Tetragonal Sr4Au2N from first principles

The starting structure is a calculated one from the Alexandria database (agm001074091).

Method
The geometry is from r2SCAN (our DFT code, 500 eV cutoff) under symmetry constraints. Single-point runs followed with the hybrid HSE06 (our DFT code). Values from PBEsol (our DFT code) and the machine-learned potential SevenNet-0 follow a separate relaxation.

Computing times, on virtual CPUs of a shared AMD EPYC server
Method | k-points | One run
r2SCAN (our DFT code) | 7×7×7 | 62 s on 1 CPU
r2SCAN (VASP) | 7×7×7 | not given
PBEsol (our DFT code) | 7×7×7 | 37 s on 1 CPU
MS1 (VASP) | 7×7×7 | not given
r2SCAN+SOC (our DFT code) | 7×7×7 | 52 s on 2 CPUs
HSE06 (our DFT code) | 7×7×7 | 35 s on 8 CPUs
HISS (our DFT code) | 7×7×7 | 36 s on 8 CPUs
SevenNet-0 | n/a | under 1 s on 1 CPU
One run is the wall time to compute the 7-atom cell from scratch, at fixed geometry with those k-points, plus any analysis of its bands, orbitals and charges, which differs between methods.

HSE06 tends to make a metal's bands too wide and its moments too large, so a GGA is often nearer to measurement. The density of states is a broadened average over interpolated bands, and can be 20% or more from the value at the Fermi level itself.

Structure
The crystal is tetragonal (I4/mmm). Its primitive cell in extended XYZ format, in Å:
7
Lattice="0 -5.107 0 -5.107 0 0 2.5535 -2.5535 -7.9125" pbc="T T T"
N 0 0 0
Sr 0 -2.553 0
Sr -2.553 0 0
Sr -2.553 -2.553 -5.288
Sr 0 -5.107 -2.624
Au -2.553 -2.553 -2.116
Au 0 -5.107 -5.797

Stability
At 0 K, PBEsol finds no imaginary vibration at the zone centre, though SevenNet-0 finds it unstable, with imaginary vibration in a supercell of 56 atoms (down to 31i cm⁻¹).

Properties
Property | Method and value
Formation energy (eV/atom) | r2SCAN gives −0.694, PBEsol gives −0.600, SevenNet-0 gives −0.705
Volume per atom (Å³) | r2SCAN gives 29.48, PBEsol gives 28.55, SevenNet-0 gives 30.05
Bulk modulus (GPa) | PBEsol gives 40, SevenNet-0 gives 32
Density of states at E_F (states/eV per atom) | r2SCAN gives 0.45, HSE06 gives 0.38, PBEsol gives 0.47
Shear modulus (GPa) | PBEsol gives 18, SevenNet-0 gives 14
Debye temperature from elasticity (K) | PBEsol gives 183, SevenNet-0 gives 164
Highest phonon at Γ (cm⁻¹) | PBEsol gives 299, SevenNet-0 gives 260

It has no band gap in r2SCAN. It has none in HSE06 or HISS either.